Crystal record: NiZnIn2 (P-3m1)

This crystal was derived from NiZnSn2 (P-3m1; itself made from SnCu by substitution) by replacing Sn by In.

Method
The geometry is from PBEsol (our DFT code, 420 eV cutoff) under symmetry constraints. Values from the machine-learned potential PET-OMat-S follow a separate relaxation.

Computing times, on virtual CPUs of a shared Intel Xeon (Granite Rapids) server
Method | k-points | One run
PBEsol (our DFT code) | 11×11×8 | 53 s on 1 CPU
TPSS (VASP) | 11×11×8 | not given
PET-OMat-S | n/a | under 1 s on 1 CPU
One run is the wall time to compute the 4-atom cell from scratch, at fixed geometry with those k-points, plus any analysis of its bands, orbitals and charges, which differs between methods.

The density of states is a broadened average over interpolated bands, and can be 20% or more from the value at the Fermi level itself. The properties listed below are for a state with no moment on Ni. The Fermi velocity is from interpolated bands, which at times puts it 10 to 20% too low.

Structure
Trigonal, P-3m1 (No. 164), with a = 4.246 Å, c = 4.805 Å
Ni 1b (0, 0, 1/2)
Zn 1a (0, 0, 0)
In 2d (1/3, 2/3, 0.296)

Properties
Property | PBEsol | PET-OMat-S
Formation energy (eV/atom) | −0.065 | −0.064
Volume per atom (Å³) | 18.76 | 20.06
Bulk modulus (GPa) | 77 | 62
Density of states at E_F (states/eV per atom) | 0.51 | n/a
Shear modulus (GPa) | 24 | 19
Debye temperature from elasticity (K) | 221 | 198
Highest phonon at Γ (cm⁻¹) | 269 | 246
Mean Fermi velocity (10⁵ m/s) | 7.9 | n/a

It has no band gap in PBEsol, and the states at the Fermi level are mainly In p and Ni d.

Stability
At 0 K, PBEsol finds no imaginary vibration at the zone centre.